Relaxed structures: Hf3MoN2

A uniaxial stress strained Hf3MoN2 along [001]. Positive strain is tensile. Indices refer to the conventional cell of the ordered crystal (Amm2). On the tetragonal axes of the simpler crystal in which Mo and Hf aren't told apart, [001] is of the type <110>. The atoms and the rest of the lattice relaxed, so that the only stress is the imposed one.

Hf3MoN2 (Amm2), +1.2% uniaxial strain along [001], relaxed in PBE (Quantum ESPRESSO):
{"group": "Amm2", "cell": {"a": 3.211, "b": 7.511, "c": 7.33}, "sites": [["Hf", "2a", 0, 0, 0.7055], ["Hf", "4e", 0.5, 0.2085, 0.0016], ["Mo", "2a", 0, 0, 0.2932], ["N", "2a", 0, 0, 0.0045], ["N", "2b", 0.5, 0, 0.4937]]}

Hf3MoN2 (Amm2), +2.4% uniaxial strain along [001], relaxed in PBE (Quantum ESPRESSO):
{"group": "Amm2", "cell": {"a": 3.2, "b": 7.496, "c": 7.417}, "sites": [["Hf", "2a", 0, 0, 0.7059], ["Hf", "4e", 0.5, 0.2082, 0.0013], ["Mo", "2a", 0, 0, 0.293], ["N", "2a", 0, 0, 0.0046], ["N", "2b", 0.5, 0, 0.494]]}

Hf3MoN2 (Amm2), +3.6% uniaxial strain along [001], relaxed in PBE (Quantum ESPRESSO):
{"group": "Amm2", "cell": {"a": 3.189, "b": 7.481, "c": 7.504}, "sites": [["Hf", "2a", 0, 0, 0.7062], ["Hf", "4e", 0.5, 0.2078, 0.0009], ["Mo", "2a", 0, 0, 0.2928], ["N", "2a", 0, 0, 0.0049], ["N", "2b", 0.5, 0, 0.4942]]}

Hf3MoN2 (Amm2), +3.6% uniaxial strain along [001], other dimensions held, relaxed in PBE (Quantum ESPRESSO):
{"group": "Amm2", "cell": {"a": 3.222, "b": 7.53, "c": 7.504}, "sites": [["Hf", "2a", 0, 0, 0.7057], ["Hf", "4e", 0.5, 0.2078, 0.001], ["Mo", "2a", 0, 0, 0.2931], ["N", "2a", 0, 0, 0.0048], ["N", "2b", 0.5, 0, 0.4943]]}
